Relaxed structures: Ge3Sb2Se2Te4

In Ge3Sb2Se2Te4, every Sb atom was replaced by Sc or Bi. Each began in the structure of Ge3Sb2Se2Te4, and the atoms and the lattice relaxed within its symmetry.

Ge3Sb2Se2Te4 (R3m), relaxed in rVV10 (our DFT code):
{"group": "R3m", "cell": {"a": 4.211, "c": 63.829}, "sites": [["Ge", "3a", 0, 0, 0.2724], ["Ge", "3a", 0, 0, 0.3501], ["Ge", "3a", 0, 0, 0.5454], ["Sb", "3a", 0, 0, 0.0813], ["Sb", "3a", 0, 0, 0.8139], ["Se", "3a", 0, 0, 0.6246], ["Se", "3a", 0, 0, 0.998], ["Te", "3a", 0, 0, 0.1757], ["Te", "3a", 0, 0, 0.448], ["Te", "3a", 0, 0, 0.7198], ["Te", "3a", 0, 0, 0.9019]]}

Ge3Sb2Se2Te4 (R3m), relaxed in optPBE-vdW (VASP):
{"group": "R3m", "cell": {"a": 4.187, "c": 64.79}, "sites": [["Ge", "3a", 0, 0, 0.4554], ["Ge", "3a", 0, 0, 0.6485], ["Ge", "3a", 0, 0, 0.7287], ["Sb", "3a", 0, 0, 0.1864], ["Sb", "3a", 0, 0, 0.9178], ["Se", "3a", 0, 0, 0.0003], ["Se", "3a", 0, 0, 0.3769], ["Te", "3a", 0, 0, 0.0992], ["Te", "3a", 0, 0, 0.2789], ["Te", "3a", 0, 0, 0.5518], ["Te", "3a", 0, 0, 0.825]]}

Ge3Sb2Se2Te4 (R3m), relaxed in LDA (CP2K):
{"group": "R3m", "cell": {"a": 4.079, "c": 60.593}, "sites": [["Ge", "3a", 0, 0, 0.2721], ["Ge", "3a", 0, 0, 0.3494], ["Ge", "3a", 0, 0, 0.5458], ["Sb", "3a", 0, 0, 0.0803], ["Sb", "3a", 0, 0, 0.8149], ["Se", "3a", 0, 0, 0.625], ["Se", "3a", 0, 0, 0.9965], ["Te", "3a", 0, 0, 0.1783], ["Te", "3a", 0, 0, 0.448], ["Te", "3a", 0, 0, 0.7173], ["Te", "3a", 0, 0, 0.9034]]}

Ge3Sc2Se2Te4 (R3m), relaxed in rVV10 (our DFT code):
{"group": "R3m", "cell": {"a": 4.063, "c": 64.963}, "sites": [["Ge", "3a", 0, 0, 0.4573], ["Ge", "3a", 0, 0, 0.6471], ["Ge", "3a", 0, 0, 0.7282], ["Sc", "3a", 0, 0, 0.1897], ["Sc", "3a", 0, 0, 0.9147], ["Se", "3a", 0, 0, 0.0003], ["Se", "3a", 0, 0, 0.3752], ["Te", "3a", 0, 0, 0.1002], ["Te", "3a", 0, 0, 0.2734], ["Te", "3a", 0, 0, 0.5521], ["Te", "3a", 0, 0, 0.8309]]}

Ge3Sc2Se2Te4 (R3m), relaxed in optPBE-vdW (VASP):
{"group": "R3m", "cell": {"a": 4.047, "c": 66.11}, "sites": [["Ge", "3a", 0, 0, 0.4575], ["Ge", "3a", 0, 0, 0.6463], ["Ge", "3a", 0, 0, 0.7289], ["Sc", "3a", 0, 0, 0.1899], ["Sc", "3a", 0, 0, 0.9141], ["Se", "3a", 0, 0, 0.3763], ["Se", "3a", 0, 0, 0.9992], ["Te", "3a", 0, 0, 0.1008], ["Te", "3a", 0, 0, 0.2724], ["Te", "3a", 0, 0, 0.552], ["Te", "3a", 0, 0, 0.8316]]}

Ge3Bi2Se2Te4 (R3m), relaxed in rVV10 (our DFT code):
{"group": "R3m", "cell": {"a": 4.252, "c": 64.234}, "sites": [["Bi", "3a", 0, 0, 0.0802], ["Bi", "3a", 0, 0, 0.8149], ["Ge", "3a", 0, 0, 0.2727], ["Ge", "3a", 0, 0, 0.3487], ["Ge", "3a", 0, 0, 0.5467], ["Se", "3a", 0, 0, 0.6244], ["Se", "3a", 0, 0, 0.9971], ["Te", "3a", 0, 0, 0.1776], ["Te", "3a", 0, 0, 0.448], ["Te", "3a", 0, 0, 0.7179], ["Te", "3a", 0, 0, 0.9027]]}

Ge3Bi2Se2Te4 (R3m), relaxed in optPBE-vdW (VASP):
{"group": "R3m", "cell": {"a": 4.231, "c": 65.106}, "sites": [["Bi", "3a", 0, 0, 0.081], ["Bi", "3a", 0, 0, 0.8147], ["Ge", "3a", 0, 0, 0.2716], ["Ge", "3a", 0, 0, 0.35], ["Ge", "3a", 0, 0, 0.546], ["Se", "3a", 0, 0, 0.623], ["Se", "3a", 0, 0, 0.9986], ["Te", "3a", 0, 0, 0.1769], ["Te", "3a", 0, 0, 0.4482], ["Te", "3a", 0, 0, 0.7191], ["Te", "3a", 0, 0, 0.9018]]}

Ge3Bi2Se2Te4 (R3m), relaxed in LDA (CP2K):
{"group": "R3m", "cell": {"a": 4.114, "c": 61.059}, "sites": [["Bi", "3a", 0, 0, 0.184], ["Bi", "3a", 0, 0, 0.9208], ["Ge", "3a", 0, 0, 0.4529], ["Ge", "3a", 0, 0, 0.652], ["Ge", "3a", 0, 0, 0.7276], ["Se", "3a", 0, 0, 0.0044], ["Se", "3a", 0, 0, 0.3751], ["Te", "3a", 0, 0, 0.0957], ["Te", "3a", 0, 0, 0.2847], ["Te", "3a", 0, 0, 0.552], ["Te", "3a", 0, 0, 0.8197]]}
